Relaxed structures: Ir4Mn3Al

In Ir4Mn3Al, one Mn atom in 12 was replaced by Si or Ge. All runs used one cell of 32 atoms, in which the atoms and the lattice relaxed.

Si substituting for Mn in Ir4Mn3Al (Im-3m), 1 in 12, spin-polarized, relaxed in PBEsol:
{"group": "I4/mmm", "cell": {"a": 8.465, "c": 11.993}, "sites": [["Al", "4c", 0, 0.5, 0], ["Al", "4e", 0, 0, 0.2467], ["Ir", "16n", 0, 0.245, 0.377], ["Ir", "16n", 0, 0.2504, 0.1247], ["Mn", "2a", 0, 0, 0], ["Mn", "4d", 0, 0.5, 0.25], ["Mn", "8f", 0.25, 0.25, 0.25], ["Mn", "8h", 0.2487, 0.2487, 0], ["Si", "2b", 0, 0, 0.5]]}

Ge substituting for Mn in Ir4Mn3Al (Im-3m), 1 in 12, spin-polarized, relaxed in PBEsol:
{"group": "I4/mmm", "cell": {"a": 8.479, "c": 12.018}, "sites": [["Al", "4c", 0, 0.5, 0], ["Al", "4e", 0, 0, 0.2465], ["Ge", "2b", 0, 0, 0.5], ["Ir", "16n", 0, 0.2484, 0.3753], ["Ir", "16n", 0, 0.2502, 0.1247], ["Mn", "2a", 0, 0, 0], ["Mn", "4d", 0, 0.5, 0.25], ["Mn", "8f", 0.25, 0.25, 0.25], ["Mn", "8h", 0.2487, 0.2487, 0]]}
